Relaxed structures from a DFT study of K on Ti's site in TiO2 (P42/mnm)

They can include metastable forms and reference structures, such as a clean host or a free molecule. Learned potentials proposed many of the starting structures, and made any amorphous part.

A periodic cell (KO128Ti63, charge -1), relaxed in r2SCAN:
192
Lattice="-9.1927 -9.1927 0 9.1927 -9.1927 0 0 -9.1927 11.8124" pbc="T T T"
O 1.449 -16.781 0.022
Ti -0.008 -13.809 0.001
O -6.046 -10.543 0.024
Ti 4.591 -9.194 0.002
Ti -4.569 -9.143 0.018
O -3.209 -7.784 0.012
O -5.94 -5.974 0.007
O 3.204 -6.01 0.003
O -3.247 -3.251 0.005
O 1.433 -3.185 0.023
Ti -4.479 -13.924 0.056
Ti 2.305 -11.487 1.441
Ti -2.191 -16.233 1.451
Ti 2.293 -16.074 1.47
O -3.669 -14.738 1.503
O 0.91 -14.651 1.502
O -5.443 -12.937 1.469
O -0.917 -12.908 1.467
O 3.679 -12.89 1.482
Ti -2.309 -11.505 1.478
Ti 6.893 -11.48 1.455
O -3.705 -10.099 1.466
O 0.892 -10.093 1.453
O 5.454 -10.107 1.49
O -5.512 -8.308 1.499
O -0.914 -8.287 1.453
O 3.691 -8.291 1.465
Ti 2.292 -6.9 1.484
Ti -2.28 -6.849 1.497
O -3.695 -5.499 1.484
O 0.886 -5.506 1.466
O -0.879 -3.678 1.485
O -0.91 -17.492 1.599
Ti -6.881 -11.563 1.575
O -8.146 -10.26 1.883
Ti 0.007 -18.392 2.917
Ti 4.607 -13.799 2.932
O 1.381 -12.386 2.936
O -1.407 -10.599 2.934
O 3.182 -10.59 2.941
Ti -0.026 -9.175 2.892
O -3.209 -7.793 2.942
O 1.392 -7.806 2.941
O -3.203 -16.997 2.973
O 1.395 -16.957 2.977
O -1.392 -15.183 2.961
O 3.209 -15.168 2.995
Ti -4.601 -13.799 2.967
Ti -0.024 -13.804 2.957
O -7.724 -12.513 3.021
O -3.2 -12.404 2.954
O 5.972 -12.412 2.981
O -5.891 -10.682 3.023
O 7.763 -10.602 2.973
Ti -4.614 -9.227 2.964
Ti 4.607 -9.182 2.953
O -1.408 -5.99 2.956
O 3.188 -6.006 2.953
Ti 0.001 -4.607 2.958
O 3.671 -17.503 4.432
Ti -2.267 -16.07 4.4
Ti 2.291 -16.081 4.415
O -3.688 -14.715 4.445
O 0.897 -14.668 4.444
O 5.481 -14.687 4.446
O -0.896 -12.877 4.443
O 3.677 -12.881 4.425
O 8.293 -12.9 4.435
Ti -2.304 -11.489 4.435
Ti 2.269 -11.52 4.352
Ti 6.889 -11.504 4.405
O -3.68 -10.075 4.444
O 0.89 -10.108 4.376
O 5.488 -10.093 4.43
O -0.922 -8.296 4.382
O 3.692 -8.296 4.432
Ti -2.347 -6.919 4.429
Ti 2.292 -6.905 4.449
O 0.877 -5.532 4.438
O 0.923 -19.311 4.517
O -0.91 -17.486 4.477
O -5.492 -12.935 4.451
Ti -6.913 -11.494 4.482
Ti 0.002 -9.243 5.807
O -1.409 -19.793 5.912
Ti -4.558 -18.356 5.894
Ti -0.009 -18.382 5.88
Ti 4.567 -18.398 5.906
O -3.199 -16.985 5.905
O 1.369 -16.953 5.93
O 5.968 -16.988 5.897
O -6.008 -15.223 5.924
O -1.381 -15.19 5.926
O 3.19 -15.177 5.917
Ti -4.622 -13.823 5.896
Ti 0.017 -13.757 5.915
Ti 4.549 -13.752 5.882
O -7.791 -12.429 5.926
O -3.223 -12.405 5.882
O 1.415 -12.371 5.907
O 5.966 -12.388 5.919
O -5.984 -10.622 5.924
O -1.419 -10.604 5.897
O 3.227 -10.579 5.857
O 1.38 -7.809 5.886
O -1.415 -6.008 5.897
Ti -0.012 -4.628 5.906
O 0.924 -10.084 7.249
Ti -2.32 -16.107 7.349
O 5.486 -14.688 7.349
Ti 2.412 -11.403 7.275
O -0.926 -8.312 7.303
O -0.904 -22.086 7.371
Ti -2.296 -20.684 7.364
Ti 2.288 -20.704 7.405
O -3.687 -19.277 7.38
O 0.899 -19.29 7.396
O -5.504 -17.513 7.382
O -0.921 -17.491 7.404
O 3.659 -17.491 7.371
Ti -6.931 -16.147 7.416
Ti 2.286 -16.071 7.375
Ti 6.845 -16.057 7.368
O -8.32 -14.732 7.391
O -3.698 -14.716 7.383
O 0.934 -14.598 7.441
O -5.512 -12.913 7.378
O -0.934 -12.894 7.379
O 3.651 -12.9 7.411
Ti -2.377 -11.523 7.387
O -3.736 -10.097 7.375
Ti -0.117 -9.202 8.678
Ti -0.005 -18.386 8.827
O 5.946 -16.98 8.816
O -6.013 -15.203 8.824
O 7.764 -15.173 8.819
Ti -4.623 -13.827 8.844
O -3.243 -12.427 8.832
O -1.497 -10.591 8.818
Ti -0.03 -23.003 8.853
O -3.208 -21.598 8.856
O 1.377 -21.592 8.858
O -1.407 -19.795 8.867
O 3.179 -19.792 8.858
Ti -4.579 -18.379 8.864
Ti 4.574 -18.36 8.854
O -7.778 -17.098 8.895
O -3.2 -16.995 8.865
O 1.373 -16.964 8.864
O -1.415 -15.199 8.865
O 3.219 -15.212 8.861
Ti 4.668 -13.862 8.864
Ti -0.143 -13.844 8.867
O 1.239 -12.155 8.888
O 3.266 -10.623 8.861
O 0.861 -10.97 9.643
O 8.252 -17.484 10.067
O 0.901 -23.869 10.309
O -0.914 -22.1 10.344
O 3.673 -22.096 10.321
Ti -2.3 -20.694 10.335
Ti 2.285 -20.7 10.32
O 0.895 -19.288 10.331
O 5.437 -19.301 10.312
O -5.498 -17.491 10.347
O -0.919 -17.489 10.333
O 3.675 -17.485 10.345
Ti 6.997 -16.207 10.32
Ti 2.294 -16.075 10.332
O -3.703 -14.709 10.323
O 5.524 -14.724 10.324
O 0.916 -14.632 10.317
O 3.725 -12.976 10.327
O -3.71 -19.296 10.363
Ti -6.903 -16.079 10.375
Ti -2.319 -16.099 10.364
O -0.932 -12.894 10.351
Ti 2.583 -11.572 10.421
Ti -2.362 -11.487 10.362
K 0.461 -9.629 11.555
O -1.359 -24.438 11.799
Ti 4.58 -22.976 11.794
O -3.198 -21.609 11.808
O 1.385 -21.591 11.804
O -1.406 -19.793 11.81
O 3.189 -19.791 11.801
O 7.591 -19.847 11.805
Ti 0.001 -18.392 11.773
O 1.38 -16.976 11.801
O 6.024 -17.041 11.796
O -1.399 -15.184 11.806
Ti 0.035 -13.751 11.807

A periodic cell (KO128Ti63, charge +1), relaxed in r2SCAN:
192
Lattice="-9.1927 -9.1927 0 9.1927 -9.1927 0 0 -9.1927 11.8124" pbc="T T T"
O 1.471 -16.791 0.038
O 1.374 -12.4 0
O -1.386 -10.617 0.008
O -6.052 -10.519 0.026
Ti -4.549 -9.156 0.017
O -3.199 -7.777 0.018
O -5.917 -5.978 0.004
O 3.211 -5.99 0.007
O -3.23 -3.237 0.001
O 1.428 -3.152 0.024
Ti -2.517 -16.124 1.355
Ti 2.311 -11.489 1.424
Ti 6.893 -11.45 1.45
Ti 2.349 -16.099 1.48
O -3.677 -14.684 1.504
O 0.951 -14.655 1.469
O -0.936 -12.979 1.501
O -5.47 -12.906 1.467
O 3.693 -12.88 1.481
Ti -2.271 -11.52 1.487
O -3.687 -10.104 1.464
O 0.907 -10.092 1.459
O 5.43 -10.116 1.485
O -5.477 -8.304 1.5
O -0.908 -8.289 1.459
O 3.695 -8.283 1.451
Ti -2.272 -6.851 1.502
Ti 2.294 -6.877 1.483
O -3.676 -5.484 1.487
O 0.897 -5.482 1.464
O -0.873 -3.653 1.484
Ti -6.913 -11.526 1.581
O -8.199 -10.191 1.869
O -0.811 -16.751 2.075
O -1.161 -15.549 2.85
Ti 0.139 -13.781 2.941
Ti 4.628 -13.78 2.937
O -3.223 -12.386 2.945
O 1.396 -12.394 2.937
O -1.379 -10.624 2.937
O 3.175 -10.592 2.94
O 7.755 -10.495 2.942
Ti -0.005 -9.171 2.901
O -3.19 -7.786 2.94
O 1.397 -7.795 2.939
O -3.24 -16.994 2.953
O 1.488 -16.986 3.013
O 3.232 -15.149 2.996
Ti -4.646 -13.741 2.981
O -7.734 -12.47 3.017
O 5.998 -12.385 2.988
O -5.909 -10.656 3.017
Ti -4.579 -9.248 2.963
Ti 4.574 -9.2 2.952
O -1.394 -5.981 2.956
O 3.203 -5.994 2.952
Ti 0.004 -4.597 2.953
Ti 0.093 -18.4 3.074
O 3.719 -17.494 4.438
Ti 2.358 -16.081 4.437
O -3.631 -14.702 4.397
O 0.927 -14.678 4.449
O 5.496 -14.675 4.446
O -0.939 -12.986 4.377
O 3.685 -12.869 4.425
O 8.307 -12.868 4.425
Ti -2.292 -11.52 4.433
Ti 2.291 -11.5 4.385
Ti 6.908 -11.471 4.404
O -3.665 -10.089 4.442
O 0.909 -10.106 4.373
O 5.49 -10.077 4.433
O -0.915 -8.299 4.381
O 3.685 -8.303 4.438
Ti -2.33 -6.904 4.415
O 0.892 -5.506 4.434
O 0.926 -19.279 4.514
Ti -2.359 -16.178 4.499
O -5.491 -12.929 4.466
Ti -6.877 -11.523 4.497
Ti 2.295 -6.901 4.453
O -0.927 -17.508 4.558
Ti 0.01 -9.237 5.799
O -1.389 -19.792 5.928
Ti -4.59 -18.388 5.907
O -3.213 -16.993 5.932
O 1.392 -16.955 5.937
O 5.985 -16.983 5.892
O -5.977 -15.224 5.915
O -1.395 -15.217 5.913
O 3.214 -15.168 5.938
Ti -4.573 -13.85 5.93
Ti -0.004 -13.777 5.9
Ti 4.564 -13.741 5.875
O -7.789 -12.403 5.925
O -3.212 -12.414 5.88
O 1.396 -12.372 5.893
O 5.976 -12.368 5.903
O -5.98 -10.61 5.921
O -1.388 -10.632 5.877
O 3.221 -10.592 5.863
Ti -4.6 -9.197 5.906
O 1.384 -7.796 5.885
O -1.401 -6 5.889
Ti -0.01 -4.614 5.902
Ti -0.008 -18.366 5.969
O 0.933 -10.083 7.245
Ti 6.853 -16.062 7.34
O 5.506 -14.675 7.342
Ti 2.401 -11.428 7.296
O -0.921 -8.314 7.291
O -0.9 -22.086 7.374
Ti -2.299 -20.684 7.367
Ti 2.32 -20.683 7.405
O -3.69 -19.279 7.38
O 0.911 -19.288 7.424
O -5.501 -17.512 7.383
O -0.911 -17.483 7.429
O 3.669 -17.494 7.368
Ti -6.922 -16.132 7.42
Ti -2.281 -16.086 7.412
Ti 2.282 -16.068 7.385
O -8.306 -14.719 7.383
O -3.682 -14.715 7.39
O 0.927 -14.605 7.432
O -5.494 -12.912 7.363
O -0.932 -12.905 7.369
O 3.653 -12.895 7.41
Ti -2.367 -11.505 7.388
O -3.719 -10.096 7.373
Ti -0.096 -9.197 8.658
Ti -0.02 -22.997 8.845
O 1.388 -21.603 8.849
O 5.953 -16.974 8.804
O -6.005 -15.194 8.825
O 7.772 -15.171 8.806
Ti 4.684 -13.878 8.846
O -3.233 -12.419 8.83
O -1.484 -10.582 8.813
O -3.202 -21.599 8.862
O -1.401 -19.79 8.871
O 3.181 -19.798 8.866
Ti -4.59 -18.377 8.869
Ti 0.014 -18.392 8.884
Ti 4.567 -18.347 8.851
O -7.769 -17.094 8.889
O -3.193 -16.993 8.869
O 1.38 -16.959 8.875
O -1.405 -15.194 8.877
O 3.227 -15.203 8.864
Ti -4.625 -13.804 8.864
Ti -0.131 -13.825 8.862
O 1.236 -12.155 8.882
O 3.258 -10.621 8.857
O 0.86 -10.972 9.633
O 8.273 -17.474 10.061
O 0.892 -23.886 10.314
O -0.908 -22.104 10.342
O 3.677 -22.095 10.327
Ti -2.284 -20.688 10.329
Ti 2.253 -20.74 10.309
O 0.902 -19.292 10.342
O 5.43 -19.305 10.302
O -5.487 -17.491 10.345
O -0.916 -17.49 10.348
O 3.681 -17.48 10.344
Ti 7.031 -16.198 10.264
Ti 2.289 -16.046 10.339
O -3.69 -14.698 10.321
O 5.508 -14.716 10.338
O 0.926 -14.613 10.315
O 3.724 -12.958 10.321
O -0.926 -12.878 10.346
O -3.703 -19.299 10.363
Ti -6.894 -16.076 10.385
Ti -2.328 -16.101 10.38
Ti 2.569 -11.554 10.435
Ti -2.365 -11.467 10.362
K 0.469 -9.619 11.524
O -1.42 -24.433 11.789
Ti -4.529 -23.02 11.808
Ti -0.042 -23.042 11.808
O -3.201 -21.607 11.808
O 3.179 -19.804 11.791
O 7.583 -19.795 11.807
Ti 0.006 -18.38 11.797
Ti 4.531 -18.435 11.798
O 6.044 -17.1 11.764
O 1.385 -16.966 11.803
O -1.387 -15.174 11.807
Ti -4.593 -13.785 11.807
Ti 0.011 -13.741 11.807

A periodic cell (KO128Ti63, atomic moments summing to 0.9 μB), relaxed in r2SCAN:
192
Lattice="-9.1927 -9.1927 0 9.1927 -9.1927 0 0 -9.1927 11.8124" pbc="T T T"
O -1.422 -15.248 0.043
Ti 0.018 -13.776 0
O -3.194 -12.407 0.01
O 1.396 -12.43 0
O 5.987 -12.399 0.014
O -5.888 -10.695 0.021
O -1.385 -10.618 0.004
O 3.22 -10.644 0.013
Ti 4.577 -9.252 0.005
Ti -4.559 -9.21 0.013
O -3.175 -7.819 0.015
O 1.39 -7.797 0.003
O 5.954 -7.805 -0.001
O -1.395 -5.997 0.008
O 3.213 -6.015 0.002
Ti 0.002 -4.607 0.008
O -1.404 -1.424 0.003
Ti -4.579 -13.805 0.077
K 0.3 -17.068 0.219
Ti 6.992 -11.403 1.442
Ti -2.397 -16.149 1.514
O 0.915 -14.756 1.474
O -3.723 -14.679 1.51
O 3.67 -12.958 1.478
O -5.511 -12.918 1.488
O -0.891 -12.921 1.479
Ti -2.283 -11.51 1.487
Ti 2.296 -11.532 1.504
Ti -6.978 -11.369 1.466
O -3.67 -10.08 1.478
O 0.907 -10.116 1.47
O 5.524 -10.075 1.506
O -5.53 -8.303 1.456
O -0.901 -8.312 1.473
O 3.674 -8.325 1.467
Ti -2.284 -6.906 1.492
Ti 2.302 -6.913 1.462
O -3.728 -5.537 1.472
O 0.917 -5.489 1.472
O -0.891 -3.697 1.479
O -8.215 -10.049 1.603
Ti 2.544 -15.907 1.701
O -1.198 -17.497 1.878
Ti -0.034 -18.434 2.931
O 1.433 -16.931 2.907
O 6.008 -12.383 2.945
O 3.199 -10.623 2.947
Ti -0.009 -9.2 2.931
O 1.391 -7.802 2.932
O -1.395 -6.001 2.945
Ti 0.021 -4.571 2.947
O -1.44 -15.151 2.985
Ti -0.027 -13.856 2.963
Ti -4.642 -13.742 2.968
Ti 4.727 -13.726 2.958
O -7.794 -12.394 2.969
O -3.203 -12.387 2.954
O 1.401 -12.427 2.963
O 7.841 -10.661 3.005
O -5.951 -10.617 2.973
O -1.389 -10.616 2.953
Ti -4.596 -9.221 2.977
Ti 4.59 -9.189 2.961
O -3.216 -7.792 2.955
O 3.204 -6.013 2.951
O -3.354 -16.909 3.057
O 3.276 -15.152 3.107
O 3.672 -17.518 4.44
O 0.889 -14.719 4.449
O 5.519 -14.669 4.443
O -0.888 -12.895 4.435
O 3.713 -12.877 4.424
O 8.281 -12.917 4.434
Ti -6.9 -11.486 4.432
Ti -2.297 -11.524 4.436
Ti 2.298 -11.517 4.431
O -3.685 -10.094 4.431
O 0.906 -10.108 4.411
O 5.51 -10.101 4.423
O -0.907 -8.31 4.405
O 3.652 -8.338 4.448
Ti -2.3 -6.896 4.427
Ti 2.297 -6.891 4.378
O 0.9 -5.507 4.423
O 0.93 -19.273 4.478
O -0.903 -17.472 4.514
Ti 2.205 -16.188 4.519
Ti -2.287 -16.088 4.456
O -3.686 -14.656 4.455
O -5.503 -12.891 4.456
Ti 6.876 -11.523 4.456
O -1.387 -19.82 5.913
Ti -0.033 -18.435 5.897
Ti 4.579 -18.41 5.92
O -3.209 -16.979 5.928
O 5.97 -16.984 5.89
O -5.986 -15.201 5.869
O -1.39 -15.179 5.93
O 3.181 -15.209 5.912
Ti -4.588 -13.834 5.901
Ti 0.012 -13.789 5.921
Ti 4.516 -13.784 5.901
O -7.796 -12.402 5.909
O -3.189 -12.386 5.924
O 1.407 -12.399 5.914
O 5.991 -12.403 5.925
O -5.981 -10.616 5.927
O -1.394 -10.602 5.903
O 3.213 -10.614 5.912
Ti 0.004 -9.249 5.863
Ti 4.6 -9.194 5.892
O 1.38 -7.803 5.864
O -1.405 -5.999 5.901
Ti -0.001 -4.612 5.897
O 1.385 -17.005 5.965
Ti -6.914 -16.156 7.277
O 0.912 -10.077 7.338
O -0.933 -8.28 7.316
O -0.885 -22.1 7.394
Ti -2.281 -20.727 7.395
Ti 2.29 -20.726 7.393
O -3.653 -19.299 7.357
O 0.904 -19.311 7.413
O -5.486 -17.514 7.379
O -0.893 -17.502 7.404
O 3.674 -17.513 7.38
Ti -2.279 -16.098 7.395
Ti 2.309 -16.076 7.438
Ti 6.846 -16.079 7.361
O -8.289 -14.701 7.364
O -3.676 -14.687 7.393
O 0.919 -14.677 7.408
O 5.479 -14.686 7.357
O -5.485 -12.895 7.394
O -0.892 -12.891 7.392
O 3.678 -12.909 7.397
Ti -2.3 -11.493 7.383
Ti 2.273 -11.429 7.396
O -3.675 -10.088 7.398
Ti -0.012 -23.069 8.848
Ti -4.532 -18.446 8.83
Ti 0.007 -18.401 8.844
O -3.144 -17.013 8.849
O -7.804 -16.936 8.76
O 5.904 -16.945 8.822
O -5.958 -15.169 8.759
O 7.747 -15.151 8.823
Ti 4.645 -13.822 8.836
Ti -4.502 -13.71 8.841
Ti -0.126 -9.066 8.807
O -3.193 -21.604 8.866
O 1.405 -21.63 8.88
O -1.388 -19.811 8.877
O 3.201 -19.813 8.872
Ti 4.593 -18.374 8.87
O 1.395 -16.989 8.879
O -1.385 -15.186 8.881
O 3.218 -15.213 8.876
Ti -0.011 -13.775 8.874
O -3.181 -12.376 8.868
O 1.371 -12.327 8.901
O -1.316 -10.617 8.866
O 3.255 -10.613 8.866
O 8.149 -17.417 10.089
Ti -6.724 -16.014 10.126
O -0.887 -22.125 10.346
O 3.69 -22.125 10.343
Ti -2.274 -20.708 10.347
Ti 2.299 -20.705 10.32
O -3.672 -19.315 10.345
O 0.915 -19.305 10.349
O 5.517 -19.279 10.328
O -0.891 -17.504 10.349
O -5.297 -17.387 10.264
Ti -2.29 -16.106 10.343
O -3.71 -14.718 10.342
O 0.923 -14.675 10.344
O 5.491 -14.679 10.338
O -0.907 -12.902 10.348
O 3.71 -12.946 10.331
O 1.217 -9.834 10.269
O 0.878 -24.011 10.366
O 3.676 -17.52 10.357
Ti 2.298 -16.098 10.357
Ti 6.84 -16.086 10.355
Ti 2.428 -11.646 10.361
Ti -2.206 -11.411 10.386
O -7.235 -18.091 10.875
Ti 0.009 -18.415 11.799
O -6.109 -15.322 11.792
Ti -4.53 -13.733 11.799
O 1.369 -12.34 11.795

A periodic cell (KO128Ti63, charge -3), relaxed in r2SCAN:
192
Lattice="-9.1927 -9.1927 0 9.1927 -9.1927 0 0 -9.1927 11.8124" pbc="T T T"
O -1.363 -15.237 -0.001
O 3.249 -15.124 0.001
Ti 0.008 -13.797 0.001
O -3.198 -12.392 -0.001
O 1.403 -12.403 0
O 7.613 -10.767 0
O -1.398 -10.594 -0.001
O 3.205 -10.6 -0.001
Ti -4.605 -9.177 -0.001
Ti 0 -9.195 -0.001
Ti 4.603 -9.215 -0.001
K 9.17 -9.172 0
O 1.397 -7.796 0
O 6.041 -7.838 0
O 3.196 -5.997 -0.001
Ti -4.597 -4.599 -0.001
Ti 4.592 -4.595 0
O 1.361 -3.156 0
Ti -2.278 -16.114 1.483
Ti 2.315 -16.067 1.475
O -3.704 -14.682 1.478
O 0.897 -14.683 1.495
O -5.491 -12.897 1.48
O -0.903 -12.894 1.461
O 3.692 -12.886 1.493
Ti -6.921 -11.462 1.486
Ti -2.301 -11.493 1.475
Ti 2.306 -11.503 1.486
Ti 6.864 -11.526 1.467
O -3.697 -10.098 1.461
O 0.902 -10.096 1.465
O 5.478 -10.099 1.498
O -5.477 -8.291 1.499
O -0.902 -8.293 1.466
O 3.696 -8.292 1.459
Ti -2.306 -6.888 1.479
Ti 2.3 -6.894 1.476
O -3.695 -5.505 1.492
O 0.903 -5.497 1.462
O -0.902 -3.712 1.494
O -8.182 -10.207 1.845
O -1.022 -17.365 1.867
Ti -4.595 -13.791 2.935
O 1.393 -12.391 2.948
O -1.398 -10.594 2.94
O 3.193 -10.59 2.949
Ti 0.002 -9.194 2.945
O -3.194 -7.801 2.948
O 1.399 -7.795 2.94
O -1.396 -5.998 2.947
Ti -0.004 -18.395 3.002
O 1.419 -16.969 2.97
O -3.287 -16.936 3.004
O 3.217 -15.171 2.994
O -1.451 -15.103 3.005
Ti -0.024 -13.796 2.962
Ti 4.593 -13.794 2.965
O -7.746 -12.473 3.002
O -3.195 -12.39 2.953
O 5.973 -12.415 2.996
O -5.914 -10.641 3.002
O 7.771 -10.616 2.969
Ti -4.605 -9.221 2.957
Ti 4.606 -9.161 2.958
O 3.196 -5.999 2.953
Ti 0.019 -4.591 2.957
O 3.695 -17.498 4.43
Ti -2.293 -16.081 4.441
Ti 2.297 -16.093 4.422
O -3.705 -14.681 4.443
O 0.889 -14.693 4.429
O 5.497 -14.695 4.435
O -5.488 -12.898 4.443
O -0.886 -12.866 4.441
O 3.691 -12.889 4.434
O 8.302 -12.89 4.43
Ti -6.892 -11.503 4.442
Ti -2.297 -11.49 4.437
Ti 2.309 -11.493 4.42
Ti 6.892 -11.489 4.419
O -3.673 -10.082 4.44
O 0.904 -10.099 4.396
O 5.496 -10.084 4.428
O -0.904 -8.29 4.396
O 3.671 -8.308 4.441
Ti -2.31 -6.893 4.417
Ti 2.296 -6.895 4.438
O 0.887 -5.521 4.439
O 0.915 -19.304 4.528
O -0.919 -17.471 4.532
O -1.402 -19.79 5.915
Ti -0.002 -18.39 5.93
O -3.217 -16.976 5.919
O 1.399 -16.987 5.916
O 5.976 -16.978 5.889
O -5.995 -15.189 5.897
O -1.41 -15.171 5.92
O 3.195 -15.191 5.915
O 7.781 -15.171 5.89
Ti -4.594 -13.792 5.891
Ti -0.001 -13.791 5.906
Ti 4.594 -13.79 5.921
O -7.783 -12.411 5.92
O -3.197 -12.391 5.896
O 1.408 -12.41 5.891
O 5.993 -12.393 5.914
O -5.978 -10.604 5.921
O -1.4 -10.595 5.895
O 3.215 -10.606 5.892
Ti -4.597 -9.195 5.905
Ti 0 -9.193 5.881
Ti 4.596 -9.194 5.906
O 1.401 -7.793 5.896
Ti 0 -4.598 5.905
O 0.916 -10.11 7.283
O -0.917 -8.278 7.279
O -0.887 -22.061 7.372
Ti -2.298 -20.688 7.372
Ti 2.309 -20.688 7.393
O -3.673 -19.276 7.37
O 0.902 -19.293 7.415
O -5.497 -17.498 7.382
O -0.905 -17.484 7.415
O 3.671 -17.501 7.37
Ti -6.893 -16.093 7.392
Ti -2.311 -16.09 7.39
Ti 2.296 -16.092 7.374
Ti 6.891 -16.078 7.365
O -8.303 -14.694 7.382
O -3.692 -14.693 7.376
O 0.886 -14.715 7.37
O 5.485 -14.683 7.367
O -5.499 -12.887 7.377
O -0.891 -12.89 7.381
O 3.701 -12.899 7.369
Ti -2.298 -11.489 7.39
Ti 2.292 -11.501 7.368
O -3.695 -10.084 7.382
O -7.771 -16.968 8.842
O 5.906 -16.937 8.807
O -5.974 -15.168 8.816
O 7.739 -15.104 8.806
Ti -4.594 -13.789 8.846
Ti 0.02 -13.787 8.849
O 1.445 -12.474 8.809
O -3.217 -12.413 8.816
O -1.42 -10.615 8.841
O 3.278 -10.642 8.809
Ti 0.004 -9.186 8.808
Ti -0.02 -22.991 8.854
O -3.197 -21.584 8.858
O 1.394 -21.585 8.864
O -1.4 -19.789 8.87
O 3.193 -19.782 8.863
Ti -4.608 -18.422 8.853
Ti -0.003 -18.388 8.866
Ti 4.605 -18.36 8.854
O -3.194 -16.994 8.861
O 1.397 -16.988 8.871
O -1.395 -15.192 8.863
O 3.193 -15.193 8.858
Ti 4.591 -13.789 8.877
O 8.171 -17.366 9.946
O 1.009 -10.208 9.965
O 0.899 -23.876 10.318
O 3.693 -22.077 10.318
Ti -2.301 -20.688 10.335
Ti 2.305 -20.694 10.329
O 0.901 -19.289 10.345
O 5.48 -19.29 10.313
O -5.474 -17.482 10.312
O -0.903 -17.487 10.345
Ti -6.864 -16.058 10.345
Ti -2.308 -16.082 10.324
Ti 2.3 -16.09 10.335
Ti 6.913 -16.111 10.321
O -3.694 -14.697 10.319
O 0.902 -14.69 10.349
O 5.486 -14.682 10.333
O -0.9 -12.905 10.315
O 3.7 -12.898 10.332
Ti -2.314 -11.516 10.336
Ti 2.265 -11.463 10.327
O -0.903 -22.086 10.35
O -3.698 -19.292 10.351
O 3.696 -17.485 10.351
O -6.04 -19.745 11.811
O -3.205 -16.984 11.811
O -7.598 -16.832 11.811
O -1.404 -15.181 11.81
Ti -0.009 -13.787 11.81
O -3.254 -12.455 11.811
